Computed properties of Zr6CN5 (P2/m)

The starting structure is that of ZrN (Fm-3m), with 1/6 of the N replaced by C in one ordered arrangement.

How was it computed?
We optimised the atoms and lattice with plane-wave r2SCAN in VASP, keeping the symmetry. For comparison we relaxed it with PBEsol (VASP) and the machine-learned potential PET-OMat-S.

Computing times, on virtual CPUs of a shared server
Method | k-points | One run
r2SCAN (VASP) | 6×10×4 | not given
r2SCAN (GPAW) | 6×10×4 | 21 min on 8 CPUs
PBEsol (VASP) | 6×10×4 | not given
SCAN (VASP) | 6×10×4 | not given
PET-OMat-S | n/a | under 1 s on 1 CPU
One run is the wall time to compute the 12-atom cell from scratch, at fixed geometry with those k-points, plus any analysis of its bands, orbitals and charges, which differs between methods.

The formation energy's elemental references include diamond-cubic C. The density of states is a broadened average over interpolated bands, and can be 20% or more from the value at the Fermi level itself.

Where are the atoms?
The crystal is monoclinic (P2/m). Its primitive cell in extended XYZ format, in Å:
12
Lattice="5.6531 0 0.001 0 -3.2597 0 -0.0015 0 -7.9724" pbc="T T T"
C 2.826 0 -3.986
N 4.721 0 -1.299
N 0.931 0 -6.673
N 1.874 -1.63 -1.311
N 3.777 -1.63 -6.661
N -0.001 -1.63 -3.986
Zr 2.827 0 0.001
Zr 4.693 0 -5.306
Zr 0.959 0 -2.665
Zr 0 -1.63 0
Zr 1.896 -1.63 -5.308
Zr 3.756 -1.63 -2.664

What does the calculation predict?
Property | Method and value
Formation energy (eV/atom) | r2SCAN gives −1.864, PBEsol gives −1.819, PET-OMat-S gives −1.690
Volume per atom (Å³) | r2SCAN gives 12.24, PBEsol gives 11.97, PET-OMat-S gives 12.30
Bulk modulus (GPa) | PET-OMat-S gives 233
Density of states within 0.4 eV of E_F (states/eV per atom) | r2SCAN gives 0.30, PBEsol gives 0.30

It has no band gap in r2SCAN, and the states at the Fermi level are mainly Zr d.

What is known of its stability?
At 0 K, PET-OMat-S finds no imaginary vibration in a supercell of 24 atoms.